Relaxed structures: Si3C

In strained Si3C, one Si atom in 24 (next to 2 C) was replaced by Ga or As. All runs used one cell of 32 atoms, in which the atoms and the lattice normal to the strained plane relaxed.

Si3C (P-4m2), under +1.2% of biaxial strain in the (001) plane, relaxed in PBEsol (VASP):
{"group": "P-4m2", "cell": {"a": 3.454, "c": 4.961}, "sites": [["C", "1d", 0, 0, 0.5], ["Si", "1b", 0.5, 0.5, 0], ["Si", "2g", 0, 0.5, 0.7009]]}

Si3C (P-4m2), under +1.2% of biaxial strain in the (001) plane, relaxed in r2SCAN (GPAW):
{"group": "P-4m2", "cell": {"a": 3.454, "c": 4.987}, "sites": [["C", "1d", 0, 0, 0.5], ["Si", "1b", 0.5, 0.5, 0], ["Si", "2g", 0, 0.5, 0.7036]]}

Ga substituting for Si (next to 2 C) in Si3C (P-4m2), under +1.2% of biaxial strain in the (001) plane, 1 in 24, relaxed in PBEsol (VASP):
{"group": "Fmm2", "cell": {"a": 13.814, "b": 13.814, "c": 10.022}, "sites": [["C", "8d", 0.1236, 0, 0.8766], ["C", "8d", 0.1342, 0, 0.3684], ["C", "16e", 0.1252, 0.2492, 0.3759], ["Ga", "4a", 0, 0, 0.4672], ["Si", "4a", 0, 0, 0.9755], ["Si", "8b", 0.25, 0.25, 0.4754], ["Si", "8c", 0, 0.1242, 0.6301], ["Si", "8c", 0, 0.1255, 0.1278], ["Si", "8c", 0, 0.2483, 0.4751], ["Si", "8d", 0.248, 0, 0.9748], ["Si", "16e", 0.1251, 0.1256, 0.7765], ["Si", "16e", 0.1275, 0.1243, 0.2738], ["Si", "16e", 0.2488, 0.1255, 0.6241]]}

As substituting for Si (next to 2 C) in Si3C (P-4m2), under +1.2% of biaxial strain in the (001) plane, 1 in 24, relaxed in PBEsol (VASP):
{"group": "Fmm2", "cell": {"a": 13.814, "b": 13.814, "c": 9.932}, "sites": [["As", "4a", 0, 0, 0.4835], ["C", "8d", 0.1236, 0, 0.8746], ["C", "8d", 0.13, 0, 0.3723], ["C", "16e", 0.1252, 0.2496, 0.8745], ["Si", "4a", 0, 0, 0.9753], ["Si", "8b", 0.25, 0.25, 0.475], ["Si", "8c", 0, 0.1249, 0.1258], ["Si", "8c", 0, 0.1315, 0.6286], ["Si", "8c", 0, 0.2485, 0.9727], ["Si", "8d", 0.2471, 0, 0.9757], ["Si", "16e", 0.1256, 0.126, 0.2739], ["Si", "16e", 0.1263, 0.1243, 0.7754], ["Si", "16e", 0.25, 0.125, 0.1242]]}

As substituting for Si (next to 2 C) in Si3C (P-4m2), under +1.2% of biaxial strain in the (001) plane, 1 in 24, relaxed in r2SCAN (GPAW):
{"group": "Fmm2", "cell": {"a": 13.814, "b": 13.814, "c": 9.978}, "sites": [["As", "4a", 0, 0, 0.4827], ["C", "8d", 0.1235, 0, 0.8747], ["C", "8d", 0.131, 0, 0.3719], ["C", "16e", 0.1251, 0.2496, 0.8746], ["Si", "4a", 0, 0, 0.9766], ["Si", "8b", 0.25, 0.25, 0.4763], ["Si", "8c", 0, 0.1247, 0.126], ["Si", "8c", 0, 0.1302, 0.6282], ["Si", "8c", 0, 0.2487, 0.9747], ["Si", "8d", 0.2468, 0, 0.9772], ["Si", "16e", 0.1258, 0.1261, 0.2726], ["Si", "16e", 0.1261, 0.1243, 0.7741], ["Si", "16e", 0.2499, 0.1251, 0.6243]]}
